Relaxed structures: Li2VGeO5

In Li2VGeO5, one Ge atom in 4 was replaced by Sn, Pb or Bi. All runs used one cell of 36 atoms, in which the atoms and the lattice relaxed.

Li2VGeO5 (P4/nmm), spin-polarized, relaxed in r2SCAN+rVV10:
{"group": "P4/nmm", "origin": 2, "cell": {"a": 6.491, "c": 4.478}, "sites": [["Ge", "2b", 0.25, 0.75, 0.5], ["Li", "4d", 0, 0, 0], ["O", "2c", 0.25, 0.25, 0.2312], ["O", "8i", 0.0355, 0.75, 0.2638], ["V", "2c", 0.25, 0.25, 0.5962]]}

Li2VGeO5 (P4/nmm), spin-polarized, relaxed in HSEsol:
{"group": "P4/nmm", "origin": 2, "cell": {"a": 6.458, "c": 4.467}, "sites": [["Ge", "2b", 0.25, 0.75, 0.5], ["Li", "4d", 0, 0, 0], ["O", "2c", 0.25, 0.25, 0.2356], ["O", "8i", 0.0348, 0.75, 0.266], ["V", "2c", 0.25, 0.25, 0.5972]]}

Sn substituting for Ge in Li2VGeO5 (P4/nmm), 1 in 4, spin-polarized, relaxed in r2SCAN:
{"group": "I-42m", "cell": {"a": 9.293, "c": 9.095}, "sites": [["Ge", "2b", 0, 0, 0.5], ["Ge", "4c", 0, 0.5, 0], ["Li", "16j", 0.0138, 0.255, 0.74], ["O", "8i", 0.1053, 0.1053, 0.3815], ["O", "8i", 0.1168, 0.1168, 0.87], ["O", "8i", 0.2478, 0.2478, 0.628], ["O", "16j", 0.1035, 0.3906, 0.3836], ["Sn", "2a", 0, 0, 0], ["V", "8i", 0.2461, 0.2461, 0.4483]]}

Sn substituting for Ge in Li2VGeO5 (P4/nmm), 1 in 4, spin-polarized, relaxed in PBEsol:
{"group": "I-42m", "cell": {"a": 9.276, "c": 9.105}, "sites": [["Ge", "2b", 0, 0, 0.5], ["Ge", "4c", 0, 0.5, 0], ["Li", "16j", 0.0078, 0.2546, 0.7429], ["O", "8i", 0.1066, 0.1066, 0.3821], ["O", "8i", 0.1162, 0.1162, 0.8672], ["O", "8i", 0.247, 0.247, 0.1277], ["O", "16j", 0.105, 0.391, 0.3829], ["Sn", "2a", 0, 0, 0], ["V", "8i", 0.2476, 0.2476, 0.4484]]}

Sn substituting for Ge in Li2VGeO5 (P4/nmm), 1 in 4, spin-polarized, relaxed in r2SCAN+rVV10:
{"group": "I-42m", "cell": {"a": 9.275, "c": 9.022}, "sites": [["Ge", "2b", 0, 0, 0.5], ["Ge", "4c", 0, 0.5, 0], ["Li", "16j", 0.0132, 0.2549, 0.7401], ["O", "8i", 0.1054, 0.1054, 0.3807], ["O", "8i", 0.1167, 0.1167, 0.8688], ["O", "8i", 0.2486, 0.2486, 0.6292], ["O", "16j", 0.1037, 0.3907, 0.3828], ["Sn", "2a", 0, 0, 0], ["V", "8i", 0.2464, 0.2464, 0.4479]]}

Sn substituting for Ge in Li2VGeO5 (P4/nmm), 1 in 4, spin-polarized, relaxed in HSE06:
{"group": "I-42m", "cell": {"a": 9.286, "c": 9.134}, "sites": [["Ge", "2b", 0, 0, 0.5], ["Ge", "4c", 0, 0.5, 0], ["Li", "16j", 0.0161, 0.2551, 0.739], ["O", "8i", 0.1051, 0.1051, 0.382], ["O", "8i", 0.1172, 0.1172, 0.8722], ["O", "8i", 0.2454, 0.2454, 0.6256], ["O", "16j", 0.1032, 0.3901, 0.3846], ["Sn", "2a", 0, 0, 0], ["V", "8i", 0.2455, 0.2455, 0.4481]]}

Sn substituting for Ge in Li2VGeO5 (P4/nmm), 1 in 4, spin-polarized, relaxed in HSEsol:
{"group": "I-42m", "cell": {"a": 9.229, "c": 8.998}, "sites": [["Ge", "2b", 0, 0, 0.5], ["Ge", "4c", 0, 0.5, 0], ["Li", "16j", 0.0155, 0.255, 0.739], ["O", "8i", 0.1053, 0.1053, 0.3812], ["O", "8i", 0.1173, 0.1173, 0.8712], ["O", "8i", 0.2461, 0.2461, 0.6273], ["O", "16j", 0.1036, 0.39, 0.3839], ["Sn", "2a", 0, 0, 0], ["V", "8i", 0.2457, 0.2457, 0.4475]]}

Pb substituting for Ge in Li2VGeO5 (P4/nmm), 1 in 4, spin-polarized, relaxed in r2SCAN:
36
Lattice="0.0004 -6.6067 -4.6062 -6.6067 0.0004 -4.6062 0.0002 6.6072 -4.6069" pbc="T T T"
O -3.92 0.004 -10.552
Li -4.995 -4.828 -9.186
Li -4.842 -1.616 -9.222
Li -4.841 1.626 -9.224
Li -4.997 4.836 -9.187
O -1.792 0.004 -8.516
O -3.3 -4.688 -7.967
O -3.326 -1.911 -7.966
O -3.327 1.919 -7.967
O -3.3 4.696 -7.967
O -5.151 0.003 -7.89
V -3.229 0.004 -7.513
Ge -3.313 -3.3 -6.901
Pb -0.009 0.003 -6.901
Ge -3.314 3.307 -6.901
V -0.01 -3.216 -6.29
V -0.01 3.223 -6.29
O -2.707 0.005 -5.946
O -4.702 -3.287 -5.835
O -1.925 -3.313 -5.835
O -4.702 3.294 -5.835
O -1.925 3.321 -5.835
O -0.01 -1.778 -5.286
O -0.01 1.786 -5.286
Li -1.629 -4.829 -4.579
Li -1.785 -1.618 -4.616
Li -1.785 1.623 -4.616
Li -1.632 4.835 -4.579
O -4.835 0.004 -3.909
O -1.475 0.003 -3.283
O -0.011 -3.907 -3.249
O -0.01 3.914 -3.25
V -3.397 0.003 -2.906
Ge -0.01 0.003 -2.295
O -0.009 -1.463 -1.306
O -0.01 1.469 -1.306

Pb substituting for Ge in Li2VGeO5 (P4/nmm), 1 in 4, spin-polarized, relaxed in PBEsol:
36
Lattice="0.0002 -6.5957 -4.6224 -6.5957 0.0002 -4.6224 0.0002 6.5961 -4.6229" pbc="T T T"
O -3.918 0.005 -10.592
Li -4.834 -1.611 -9.259
Li -4.833 1.617 -9.26
Li -4.991 -4.82 -9.214
Li -4.991 4.827 -9.214
O -1.78 0.004 -8.537
O -3.297 -4.686 -8.001
O -3.318 -1.902 -8.001
O -3.318 1.91 -8.001
O -3.297 4.694 -8.001
O -5.136 0.003 -7.922
V -3.222 0.004 -7.536
Ge -3.308 -3.294 -6.925
Pb -0.01 0.003 -6.925
Ge -3.308 3.301 -6.925
V -0.01 -3.209 -6.314
V -0.01 3.216 -6.314
O -2.698 0.004 -5.969
O -4.7 -3.284 -5.849
O -1.916 -3.305 -5.849
O -4.7 3.291 -5.85
O -1.916 3.312 -5.849
O -0.01 -1.767 -5.313
O -0.01 1.774 -5.313
Li -1.625 -4.82 -4.591
Li -1.782 -1.611 -4.636
Li -1.782 1.618 -4.637
Li -1.624 4.827 -4.591
O -4.835 0.003 -3.915
O -0.01 -3.905 -3.258
O -1.48 0.003 -3.3
O -0.011 3.912 -3.259
V -3.394 0.004 -2.913
Ge -0.01 0.003 -2.303
O -0.01 -1.467 -1.305
O -0.01 1.473 -1.305

Pb substituting for Ge in Li2VGeO5 (P4/nmm), 1 in 4, spin-polarized, relaxed in r2SCAN+rVV10:
36
Lattice="-0.0001 -6.5962 -4.5569 -6.5962 -0.0001 -4.5569 0 6.5962 -4.5568" pbc="T T T"
O -3.929 0.003 -10.426
Li -5 -4.814 -9.081
Li -4.828 -1.604 -9.13
Li -4.827 1.61 -9.13
Li -4.999 4.821 -9.08
O -1.784 0.003 -8.442
O -3.301 -4.683 -7.89
O -3.316 -1.907 -7.89
O -3.315 1.913 -7.89
O -3.301 4.689 -7.889
O -5.137 0.004 -7.806
V -3.219 0.003 -7.436
Ge -3.308 -3.295 -6.827
Pb -0.01 0.003 -6.827
Ge -3.308 3.301 -6.827
V -0.01 -3.206 -6.218
V -0.01 3.212 -6.217
O -2.688 0.003 -5.871
O -4.697 -3.287 -5.764
O -1.92 -3.302 -5.764
O -4.696 3.293 -5.764
O -1.92 3.308 -5.764
O -0.01 -1.77 -5.212
O -0.01 1.777 -5.211
Li -1.789 -1.603 -4.573
Li -1.789 1.61 -4.572
Li -1.617 -4.814 -4.524
Li -1.617 4.82 -4.524
O -4.833 0.003 -3.885
O -1.479 0.004 -3.25
O -0.01 -3.915 -3.226
O -0.01 3.921 -3.227
V -3.398 0.003 -2.878
Ge -0.01 0.003 -2.27
O -0.011 -1.466 -1.29
O -0.011 1.472 -1.289

Bi substituting for Ge in Li2VGeO5 (P4/nmm), 1 in 4, spin-polarized, relaxed in r2SCAN:
{"group": "I-42m", "cell": {"a": 9.322, "c": 9.195}, "sites": [["Bi", "2a", 0, 0, 0], ["Ge", "2b", 0, 0, 0.5], ["Ge", "4c", 0, 0.5, 0], ["Li", "16j", 0.0103, 0.2561, 0.2484], ["O", "8i", 0.11, 0.11, 0.3915], ["O", "8i", 0.1259, 0.1259, 0.8395], ["O", "8i", 0.2114, 0.2114, 0.1124], ["O", "16j", 0.1049, 0.3936, 0.3842], ["V", "8i", 0.2457, 0.2457, 0.9401]]}

Bi substituting for Ge in Li2VGeO5 (P4/nmm), 1 in 4, spin-polarized, relaxed in PBEsol:
{"group": "I-42m", "cell": {"a": 9.303, "c": 9.231}, "sites": [["Bi", "2a", 0, 0, 0], ["Ge", "2b", 0, 0, 0.5], ["Ge", "4c", 0, 0.5, 0], ["Li", "16j", 0.0106, 0.256, 0.248], ["O", "8i", 0.1105, 0.1105, 0.3908], ["O", "8i", 0.1259, 0.1259, 0.8397], ["O", "8i", 0.2106, 0.2106, 0.1117], ["O", "16j", 0.1055, 0.3934, 0.3835], ["V", "8i", 0.2455, 0.2455, 0.9402]]}

Bi substituting for Ge in Li2VGeO5 (P4/nmm), 1 in 4, spin-polarized, relaxed in r2SCAN+rVV10:
{"group": "I-42m", "cell": {"a": 9.304, "c": 9.109}, "sites": [["Bi", "2a", 0, 0, 0], ["Ge", "2b", 0, 0, 0.5], ["Ge", "4c", 0, 0.5, 0], ["Li", "16j", 0.011, 0.2561, 0.2481], ["O", "8i", 0.1103, 0.1103, 0.3911], ["O", "8i", 0.1257, 0.1257, 0.8378], ["O", "8i", 0.2106, 0.2106, 0.1135], ["O", "16j", 0.1052, 0.3938, 0.3833], ["V", "8i", 0.2455, 0.2455, 0.9396]]}
